Relaxed structures: PuIn3

In PuIn3, every In atom was replaced by Si, Ge or Pt. Each began in the structure of PuIn3, and the atoms and the lattice relaxed within its symmetry.

PuPt3 (P4/mmm), spin-polarized, not the ground state, relaxed in PBEsol (our DFT code):
{"group": "P4/mmm", "cell": {"a": 4.092, "c": 4.108}, "sites": [["Pt", "1c", 0.5, 0.5, 0], ["Pt", "2e", 0, 0.5, 0.5], ["Pu", "1a", 0, 0, 0]]}

PuPt3 (P4/mmm), spin-polarized, not the ground state, relaxed in r2SCAN (VASP):
{"group": "P4/mmm", "cell": {"a": 4.139, "c": 4.141}, "sites": [["Pt", "1c", 0.5, 0.5, 0], ["Pt", "2e", 0, 0.5, 0.5], ["Pu", "1a", 0, 0, 0]]}
